Relaxed structures: AgIr7

Biaxial strain was applied to AgIr7 in the (110) plane. Positive strain is tensile. Indices refer to the conventional cell of the ordered crystal (P4/mmm). On the cubic axes of the simpler crystal in which Ir and Ag aren't told apart, (110) is of the type {100}. The atoms and the rest of the lattice relaxed, so that the only stress is the imposed one.

AgIr7 (P4/mmm), relaxed in BLYP (VASP):
{"group": "P4/mmm", "cell": {"a": 2.798, "c": 16.179}, "sites": [["Ag", "1b", 0, 0, 0.5], ["Ir", "1a", 0, 0, 0], ["Ir", "2g", 0, 0, 0.2446], ["Ir", "2h", 0.5, 0.5, 0.1217], ["Ir", "2h", 0.5, 0.5, 0.3606]]}

AgIr7 (P4/mmm), relaxed in optPBE-vdW (VASP):
{"group": "P4/mmm", "cell": {"a": 2.759, "c": 15.89}, "sites": [["Ag", "1b", 0, 0, 0.5], ["Ir", "1a", 0, 0, 0], ["Ir", "2g", 0, 0, 0.2455], ["Ir", "2h", 0.5, 0.5, 0.1223], ["Ir", "2h", 0.5, 0.5, 0.3625]]}

AgIr7 (P4/mmm), relaxed in HSE12s+SOC (our DFT code):
{"group": "P4/mmm", "cell": {"a": 2.709, "c": 15.663}, "sites": [["Ag", "1b", 0, 0, 0.5], ["Ir", "1a", 0, 0, 0], ["Ir", "2g", 0, 0, 0.2446], ["Ir", "2h", 0.5, 0.5, 0.1216], ["Ir", "2h", 0.5, 0.5, 0.3605]]}

AgIr7 (P4/mmm), -0.5% biaxial strain in the (110) plane, relaxed in r2SCAN (our DFT code):
{"group": "Cmmm", "cell": {"a": 3.834, "b": 3.869, "c": 15.626}, "sites": [["Ag", "2d", 0, 0, 0.5], ["Ir", "2a", 0, 0, 0], ["Ir", "4k", 0, 0, 0.2459], ["Ir", "4l", 0, 0.5, 0.1224], ["Ir", "4l", 0, 0.5, 0.3629]]}

AgIr7 (P4/mmm), -0.5% biaxial strain in the (110) plane, relaxed in PBEsol (our DFT code):
{"group": "Cmmm", "cell": {"a": 3.82, "b": 3.855, "c": 15.517}, "sites": [["Ag", "2d", 0, 0, 0.5], ["Ir", "2a", 0, 0, 0], ["Ir", "4k", 0, 0, 0.2467], ["Ir", "4l", 0, 0.5, 0.1229], ["Ir", "4l", 0, 0.5, 0.3642]]}

AgIr7 (P4/mmm), -0.5% biaxial strain in the (110) plane, relaxed in HSE12s+SOC (our DFT code):
{"group": "Cmmm", "cell": {"a": 3.812, "b": 3.845, "c": 15.585}, "sites": [["Ag", "2d", 0, 0, 0.5], ["Ir", "2a", 0, 0, 0], ["Ir", "4k", 0, 0, 0.245], ["Ir", "4l", 0, 0.5, 0.1218], ["Ir", "4l", 0, 0.5, 0.3612]]}

AgIr7 (P4/mmm), -1% biaxial strain in the (110) plane, relaxed in r2SCAN (our DFT code):
{"group": "Cmmm", "cell": {"a": 3.815, "b": 3.885, "c": 15.547}, "sites": [["Ag", "2d", 0, 0, 0.5], ["Ir", "2a", 0, 0, 0], ["Ir", "4k", 0, 0, 0.2463], ["Ir", "4l", 0, 0.5, 0.1226], ["Ir", "4l", 0, 0.5, 0.3635]]}

AgIr7 (P4/mmm), -1% biaxial strain in the (110) plane, relaxed in PBEsol (our DFT code):
{"group": "Cmmm", "cell": {"a": 3.801, "b": 3.871, "c": 15.44}, "sites": [["Ag", "2d", 0, 0, 0.5], ["Ir", "2a", 0, 0, 0], ["Ir", "4k", 0, 0, 0.247], ["Ir", "4l", 0, 0.5, 0.1231], ["Ir", "4l", 0, 0.5, 0.3648]]}

AgIr7 (P4/mmm), -1% biaxial strain in the (110) plane, relaxed in HSE12s+SOC (our DFT code):
{"group": "Cmmm", "cell": {"a": 3.793, "b": 3.859, "c": 15.507}, "sites": [["Ag", "2d", 0, 0, 0.5], ["Ir", "2a", 0, 0, 0], ["Ir", "4k", 0, 0, 0.2454], ["Ir", "4l", 0, 0.5, 0.122], ["Ir", "4l", 0, 0.5, 0.3619]]}

AgIr7 (P4/mmm), -1.5% biaxial strain in the (110) plane, relaxed in r2SCAN (our DFT code):
{"group": "Cmmm", "cell": {"a": 3.796, "b": 3.9, "c": 15.469}, "sites": [["Ag", "2d", 0, 0, 0.5], ["Ir", "2a", 0, 0, 0], ["Ir", "4k", 0, 0, 0.2467], ["Ir", "4l", 0, 0.5, 0.1228], ["Ir", "4l", 0, 0.5, 0.3641]]}

AgIr7 (P4/mmm), -1.5% biaxial strain in the (110) plane, relaxed in PBEsol (our DFT code):
{"group": "Cmmm", "cell": {"a": 3.782, "b": 3.887, "c": 15.362}, "sites": [["Ag", "2d", 0, 0, 0.5], ["Ir", "2a", 0, 0, 0], ["Ir", "4k", 0, 0, 0.2473], ["Ir", "4l", 0, 0.5, 0.1232], ["Ir", "4l", 0, 0.5, 0.3654]]}

AgIr7 (P4/mmm), -1.5% biaxial strain in the (110) plane, relaxed in BLYP (VASP):
{"group": "Cmmm", "cell": {"a": 3.897, "b": 4.004, "c": 15.936}, "sites": [["Ag", "2d", 0, 0, 0.5], ["Ir", "2a", 0, 0, 0], ["Ir", "4k", 0, 0, 0.2458], ["Ir", "4l", 0, 0.5, 0.1224], ["Ir", "4l", 0, 0.5, 0.3627]]}

AgIr7 (P4/mmm), -1.5% biaxial strain in the (110) plane, relaxed in optPBE-vdW (VASP):
{"group": "Cmmm", "cell": {"a": 3.843, "b": 3.95, "c": 15.652}, "sites": [["Ag", "2d", 0, 0, 0.5], ["Ir", "2a", 0, 0, 0], ["Ir", "4k", 0, 0, 0.2466], ["Ir", "4l", 0, 0.5, 0.1229], ["Ir", "4l", 0, 0.5, 0.3644]]}

AgIr7 (P4/mmm), -1.5% biaxial strain in the (110) plane, relaxed in HSE06 (our DFT code):
{"group": "Cmmm", "cell": {"a": 3.778, "b": 3.879, "c": 15.429}, "sites": [["Ag", "2d", 0, 0, 0.5], ["Ir", "2a", 0, 0, 0], ["Ir", "4k", 0, 0, 0.2462], ["Ir", "4l", 0, 0.5, 0.1226], ["Ir", "4l", 0, 0.5, 0.363]]}

AgIr7 (P4/mmm), -1.5% biaxial strain in the (110) plane, relaxed in HSE12s+SOC (our DFT code):
{"group": "Cmmm", "cell": {"a": 3.773, "b": 3.874, "c": 15.428}, "sites": [["Ag", "2d", 0, 0, 0.5], ["Ir", "2a", 0, 0, 0], ["Ir", "4k", 0, 0, 0.2458], ["Ir", "4l", 0, 0.5, 0.1223], ["Ir", "4l", 0, 0.5, 0.3626]]}

AgIr7 (P4/mmm), -1.5% biaxial strain in the (110) plane, other dimensions held, relaxed in r2SCAN (our DFT code):
{"group": "Cmmm", "cell": {"a": 3.796, "b": 3.854, "c": 15.469}, "sites": [["Ag", "2d", 0, 0, 0.5], ["Ir", "2a", 0, 0, 0], ["Ir", "4k", 0, 0, 0.2468], ["Ir", "4l", 0, 0.5, 0.1229], ["Ir", "4l", 0, 0.5, 0.3645]]}

AgIr7 (P4/mmm), -1.5% biaxial strain in the (110) plane, other dimensions held, relaxed in PBEsol (our DFT code):
{"group": "Cmmm", "cell": {"a": 3.782, "b": 3.839, "c": 15.362}, "sites": [["Ag", "2d", 0, 0, 0.5], ["Ir", "2a", 0, 0, 0], ["Ir", "4k", 0, 0, 0.2474], ["Ir", "4l", 0, 0.5, 0.1233], ["Ir", "4l", 0, 0.5, 0.3657]]}

AgIr7 (P4/mmm), -1.5% biaxial strain in the (110) plane, other dimensions held, relaxed in HSE12s+SOC (our DFT code):
{"group": "Cmmm", "cell": {"a": 3.773, "b": 3.831, "c": 15.428}, "sites": [["Ag", "2d", 0, 0, 0.5], ["Ir", "2a", 0, 0, 0], ["Ir", "4k", 0, 0, 0.2459], ["Ir", "4l", 0, 0.5, 0.1224], ["Ir", "4l", 0, 0.5, 0.363]]}
